K2AgNiF6 (Fm-3m)

This crystal was modelled from K2AgFeF6 (Fm-3m) by replacing Fe by Ni.

PBE: plane-wave DFT (VASP), gave the structure
SevenNet-0: machine-learned potential, relaxed for itself

Computing times, on virtual CPUs of a shared server
Method | k-points | One run
PBE (VASP) | 6×6×6 | 3.6 min on 1 CPU
SevenNet-0 | n/a | under 1 s on 1 CPU
One run is the wall time to compute the 10-atom cell from scratch, at fixed geometry with those k-points, plus any analysis of its bands, orbitals and charges, which differs between methods.

The density of states is a broadened average over interpolated bands, and can be 20% or more from the value at the Fermi level itself. PBE often misses the gap of magnetic compounds like this one. The spins were started parallel, and another order may lie lower.

Property | PBE | SevenNet-0
Formation energy (eV/atom) | −2.067 | n/a
Spin moment per atom (μB) | 0.10 | n/a
Volume per atom (Å³) | 15.13 | 15.17
Bulk modulus (GPa) | n/a | 63
Density of states at E_F (states/eV per atom) | 0.16 | n/a

It has no band gap in PBE, and the states at the Fermi level are mainly Ni d, F p and Ag d.

At 0 K, SevenNet-0 finds it unstable, with imaginary vibration at the zone centre (down to 58i cm⁻¹).

The crystal is cubic (Fm-3m). Its primitive cell in extended XYZ format, in Å:
10
Lattice="4.8835 1.7266 2.9905 4.8835 -3.4531 0 4.8835 1.7266 -2.9905" pbc="T T T"
F 6.004 0.934 1.618
F 6.004 0.934 -1.618
F 8.646 -0.934 -1.618
F 6.004 -1.868 0
F 8.646 1.868 0
F 8.646 -0.934 1.618
K 10.988 0 0
K 3.663 0 0
Ni 0 0 0
Ag 7.325 0 0